Relaxed structures: InGaAl2O6

In InGaAl2O6, every In atom was replaced by Sc or Gd. Each began in the structure of InGaAl2O6, and the atoms and the lattice relaxed within its symmetry.

GdGaAl2O6 (R3), held on the lattice of InGaAl2O6, spin-polarized, relaxed in PBE (VASP):
{"group": "R3", "cell": {"a": 5.084, "c": 13.575}, "sites": [["Al", "3a", 0, 0, 0.6441], ["Al", "3a", 0, 0, 0.8489], ["Ga", "3a", 0, 0, 0.1542], ["Gd", "3a", 0, 0, 0.3802], ["O", "9b", 0.0142, 0.3374, 0.2428], ["O", "9b", 0.0293, 0.5966, 0.4148]]}
